Relaxed structures: BiSbSe2Te

Biaxial strain was applied to BiSbSe2Te in the (0001) plane. Positive strain is tensile. The atoms and the rest of the lattice relaxed, so that the only stress is the imposed one.

BiSbSe2Te (R3m), -1.5% biaxial strain in the (0001) plane, relaxed in PBE+D3(BJ) (VASP):
{"group": "R3m", "cell": {"a": 4.109, "c": 29.228}, "sites": [["Bi", "3a", 0, 0, 0.5949], ["Sb", "3a", 0, 0, 0.4054], ["Se", "3a", 0, 0, 0.2069], ["Se", "3a", 0, 0, 0.7903], ["Te", "3a", 0, 0, 0.0025]]}

BiSbSe2Te (R3m), -0.75% biaxial strain in the (0001) plane, relaxed in PBE+D3(BJ) (VASP):
{"group": "R3m", "cell": {"a": 4.14, "c": 28.994}, "sites": [["Bi", "3a", 0, 0, 0.5948], ["Sb", "3a", 0, 0, 0.4056], ["Se", "3a", 0, 0, 0.2068], ["Se", "3a", 0, 0, 0.7904], ["Te", "3a", 0, 0, 0.0025]]}

BiSbSe2Te (R3m), +0.75% biaxial strain in the (0001) plane, relaxed in PBE+D3(BJ) (VASP):
{"group": "R3m", "cell": {"a": 4.203, "c": 28.505}, "sites": [["Bi", "3a", 0, 0, 0.4056], ["Sb", "3a", 0, 0, 0.594], ["Se", "3a", 0, 0, 0.2095], ["Se", "3a", 0, 0, 0.7934], ["Te", "3a", 0, 0, 0.9975]]}

BiSbSe2Te (R3m), +1.5% biaxial strain in the (0001) plane, relaxed in PBE+D3(BJ) (VASP):
{"group": "R3m", "cell": {"a": 4.234, "c": 28.269}, "sites": [["Bi", "3a", 0, 0, 0.5942], ["Sb", "3a", 0, 0, 0.4062], ["Se", "3a", 0, 0, 0.2066], ["Se", "3a", 0, 0, 0.7905], ["Te", "3a", 0, 0, 0.0025]]}

BiSbSe2Te (R3m), +1.5% biaxial strain in the (0001) plane, other dimensions held, relaxed in PBE+D3(BJ) (VASP):
{"group": "R3m", "cell": {"a": 4.234, "c": 28.752}, "sites": [["Bi", "3a", 0, 0, 0.5949], ["Sb", "3a", 0, 0, 0.4054], ["Se", "3a", 0, 0, 0.208], ["Se", "3a", 0, 0, 0.7892], ["Te", "3a", 0, 0, 0.0024]]}
